Crystal record: Ga2Al2SbAs3 (R3m)

Ga2Al2SbAs3 was derived from GaAlSb2 (R3m; itself made from AlSb by substitution) by replacing 75% of the Sb by As in an ordered pattern. Its cell repeats the parent's along one axis only, so it is a superlattice, whose gap and energy can be far from those of a well-mixed alloy.

Structure relaxed by PBE in the program VASP. Relaxed separately: the machine-learned potential PET-MAD-S 1.6.

Computing times, on virtual CPUs of a shared server
Method | k-points | One run
PBE (VASP) | 4×4×4 | 53 s on 1 CPU
PET-MAD-S 1.6 | n/a | under 1 s on 1 CPU
One run is the wall time to compute the 8-atom cell from scratch, at fixed geometry with those k-points, plus any analysis of its bands, orbitals and charges, which differs between methods.

Trigonal, R3m (No. 160, hexagonal axes), with a = 4.162 Å, c = 40.428 Å
Al 3a (0, 0, 0.0011), 3a (0, 0, 0.4958)
Ga 3a (0, 0, 0.7484), 3a (0, 0, 0.2541)
As 3a (0, 0, 0.8103), 3a (0, 0, 0.3155), 3a (0, 0, 0.0624)
Sb 3a (0, 0, 0.5623)

Formation energy (eV/atom): PBE gives −0.299, PET-MAD-S 1.6 gives −0.446
Volume per atom (Å³): PBE gives 25.26, PET-MAD-S 1.6 gives 24.33

It has no band gap in PBE. With 6×6×6 k-points in place of 4×4×4, PBE gives a formation energy of −0.330 eV/atom.

At 0 K, PBE in the program GPAW finds no imaginary vibration at the zone centre.